Relaxed structures: Mo3Si

In Mo3Si, one Si atom in 8 was replaced by Ti or W. All runs used one cell of 32 atoms, in which the atoms and the lattice relaxed.

Ti substituting for Si in Mo3Si (Pm-3n), 1 in 8, relaxed in r2SCAN:
{"group": "Im-3", "cell": {"a": 9.807}, "sites": [["Mo", "24g", 0, 0.1257, 0.2537], ["Mo", "24g", 0, 0.3744, 0.2478], ["Si", "6b", 0, 0, 0.5], ["Si", "8c", 0.25, 0.25, 0.25], ["Ti", "2a", 0, 0, 0]]}

Ti substituting for Si in Mo3Si (Pm-3n), 1 in 8, relaxed in PBEsol:
{"group": "Im-3", "cell": {"a": 9.757}, "sites": [["Mo", "24g", 0, 0.1256, 0.2534], ["Mo", "24g", 0, 0.3745, 0.2478], ["Si", "6b", 0, 0, 0.5], ["Si", "8c", 0.25, 0.25, 0.25], ["Ti", "2a", 0, 0, 0]]}

Ti substituting for Si in Mo3Si (Pm-3n), 1 in 8, relaxed in r2SCAN+D3(BJ)-ATM+SOC:
{"group": "Im-3", "cell": {"a": 9.782}, "sites": [["Mo", "24g", 0, 0.1257, 0.2537], ["Mo", "24g", 0, 0.3744, 0.2478], ["Si", "6b", 0, 0, 0.5], ["Si", "8c", 0.25, 0.25, 0.25], ["Ti", "2a", 0, 0, 0]]}

W substituting for Si in Mo3Si (Pm-3n), 1 in 8, relaxed in r2SCAN:
{"group": "Im-3", "cell": {"a": 9.815}, "sites": [["Mo", "24g", 0, 0.1257, 0.2535], ["Mo", "24g", 0, 0.3746, 0.2475], ["Si", "6b", 0, 0, 0.5], ["Si", "8c", 0.25, 0.25, 0.25], ["W", "2a", 0, 0, 0]]}

W substituting for Si in Mo3Si (Pm-3n), 1 in 8, relaxed in PBEsol:
{"group": "Im-3", "cell": {"a": 9.766}, "sites": [["Mo", "24g", 0, 0.1259, 0.2533], ["Mo", "24g", 0, 0.3747, 0.2476], ["Si", "6b", 0, 0, 0.5], ["Si", "8c", 0.25, 0.25, 0.25], ["W", "2a", 0, 0, 0]]}

W substituting for Si in Mo3Si (Pm-3n), 1 in 8, relaxed in r2SCAN+D3(BJ)-ATM+SOC:
{"group": "Im-3", "cell": {"a": 9.791}, "sites": [["Mo", "24g", 0, 0.1258, 0.2535], ["Mo", "24g", 0, 0.3747, 0.2476], ["Si", "6b", 0, 0, 0.5], ["Si", "8c", 0.25, 0.25, 0.25], ["W", "2a", 0, 0, 0]]}
